Relaxed structures: PdSiSe3

A uniaxial stress strained PdSiSe3 along [100]. Positive strain is tensile. Indices refer to the conventional cell of the ordered crystal (C2/m). The atoms and the rest of the lattice relaxed, so that the only stress is the imposed one.

PdSiSe3 (C2/m), relaxed in rev-vdW-DF2 (VASP):
{"group": "C2/m", "cell": {"a": 14.613, "b": 3.61, "c": 9.403, "beta": 105.65}, "sites": [["Pd", "4i", 0.1106, 0, 0.4709], ["Se", "4i", 0.0774, 0.5, 0.2857], ["Se", "4i", 0.1301, 0, 0.9673], ["Se", "4i", 0.1809, 0.5, 0.6459], ["Si", "4i", 0.086, 0.5, 0.8067]]}

PdSiSe3 (C2/m), -2% uniaxial strain along [100], relaxed in r2SCAN+rVV10 (VASP):
{"group": "C2/m", "cell": {"a": 14.328, "b": 3.584, "c": 9.557, "beta": 105.01}, "sites": [["Pd", "4i", 0.1103, 0, 0.4693], ["Se", "4i", 0.0805, 0.5, 0.2872], ["Se", "4i", 0.1288, 0, 0.9565], ["Se", "4i", 0.1771, 0.5, 0.6419], ["Si", "4i", 0.0832, 0.5, 0.8021]]}

PdSiSe3 (C2/m), -2% uniaxial strain along [100], relaxed in rev-vdW-DF2 (VASP):
{"group": "C2/m", "cell": {"a": 14.322, "b": 3.612, "c": 9.467, "beta": 104.93}, "sites": [["Pd", "4i", 0.1107, 0, 0.4682], ["Se", "4i", 0.0821, 0.5, 0.2842], ["Se", "4i", 0.1303, 0, 0.9634], ["Se", "4i", 0.1788, 0.5, 0.6422], ["Si", "4i", 0.0834, 0.5, 0.8054]]}

PdSiSe3 (C2/m), -1% uniaxial strain along [100], relaxed in r2SCAN+rVV10 (VASP):
{"group": "C2/m", "cell": {"a": 14.474, "b": 3.582, "c": 9.524, "beta": 105.43}, "sites": [["Pd", "4i", 0.1102, 0, 0.4709], ["Se", "4i", 0.0783, 0.5, 0.2881], ["Se", "4i", 0.1286, 0, 0.9587], ["Se", "4i", 0.1782, 0.5, 0.6442], ["Si", "4i", 0.0843, 0.5, 0.8029]]}

PdSiSe3 (C2/m), -1% uniaxial strain along [100], relaxed in rev-vdW-DF2 (VASP):
{"group": "C2/m", "cell": {"a": 14.468, "b": 3.611, "c": 9.434, "beta": 105.34}, "sites": [["Pd", "4i", 0.1108, 0, 0.4699], ["Se", "4i", 0.0797, 0.5, 0.2852], ["Se", "4i", 0.1301, 0, 0.9656], ["Se", "4i", 0.1801, 0.5, 0.6445], ["Si", "4i", 0.0848, 0.5, 0.8062]]}

PdSiSe3 (C2/m), +1% uniaxial strain along [100], relaxed in r2SCAN+rVV10 (VASP):
{"group": "C2/m", "cell": {"a": 14.766, "b": 3.581, "c": 9.455, "beta": 105.82}, "sites": [["Pd", "4i", 0.1094, 0, 0.4718], ["Se", "4i", 0.0738, 0.5, 0.288], ["Se", "4i", 0.1287, 0, 0.9617], ["Se", "4i", 0.179, 0.5, 0.6457], ["Si", "4i", 0.0863, 0.5, 0.8039]]}

PdSiSe3 (C2/m), +1% uniaxial strain along [100], relaxed in rev-vdW-DF2 (VASP):
{"group": "C2/m", "cell": {"a": 14.76, "b": 3.609, "c": 9.374, "beta": 105.91}, "sites": [["Pd", "4i", 0.1103, 0, 0.4717], ["Se", "4i", 0.0754, 0.5, 0.286], ["Se", "4i", 0.1298, 0, 0.9688], ["Se", "4i", 0.1812, 0.5, 0.6471], ["Si", "4i", 0.0867, 0.5, 0.8071]]}

PdSiSe3 (C2/m), +2% uniaxial strain along [100], relaxed in r2SCAN+rVV10 (VASP):
{"group": "C2/m", "cell": {"a": 14.911, "b": 3.58, "c": 9.421, "beta": 105.94}, "sites": [["Pd", "4i", 0.1086, 0, 0.4717], ["Se", "4i", 0.0716, 0.5, 0.2875], ["Se", "4i", 0.129, 0, 0.9629], ["Se", "4i", 0.1791, 0.5, 0.6457], ["Si", "4i", 0.0873, 0.5, 0.8043]]}

PdSiSe3 (C2/m), +2% uniaxial strain along [100], relaxed in rev-vdW-DF2 (VASP):
{"group": "C2/m", "cell": {"a": 14.905, "b": 3.608, "c": 9.335, "beta": 105.91}, "sites": [["Pd", "4i", 0.1096, 0, 0.4714], ["Se", "4i", 0.0726, 0.5, 0.2853], ["Se", "4i", 0.1302, 0, 0.9698], ["Se", "4i", 0.1816, 0.5, 0.6465], ["Si", "4i", 0.0881, 0.5, 0.8072]]}

PdSiSe3 (C2/m), +2% uniaxial strain along [100], other dimensions held, relaxed in r2SCAN+rVV10 (VASP):
{"group": "C2/m", "cell": {"a": 14.912, "b": 3.582, "c": 9.501, "beta": 105.9}, "sites": [["Pd", "4i", 0.1086, 0, 0.4715], ["Se", "4i", 0.0726, 0.5, 0.2885], ["Se", "4i", 0.1284, 0, 0.9595], ["Se", "4i", 0.1779, 0.5, 0.6447], ["Si", "4i", 0.0863, 0.5, 0.8023]]}

PdSiSe3 (C2/m), +2% uniaxial strain along [100], other dimensions held, relaxed in rev-vdW-DF2 (VASP):
{"group": "C2/m", "cell": {"a": 14.907, "b": 3.609, "c": 9.414, "beta": 105.92}, "sites": [["Pd", "4i", 0.1096, 0, 0.4711], ["Se", "4i", 0.0738, 0.5, 0.2862], ["Se", "4i", 0.1297, 0, 0.9665], ["Se", "4i", 0.1803, 0.5, 0.6455], ["Si", "4i", 0.087, 0.5, 0.8054]]}
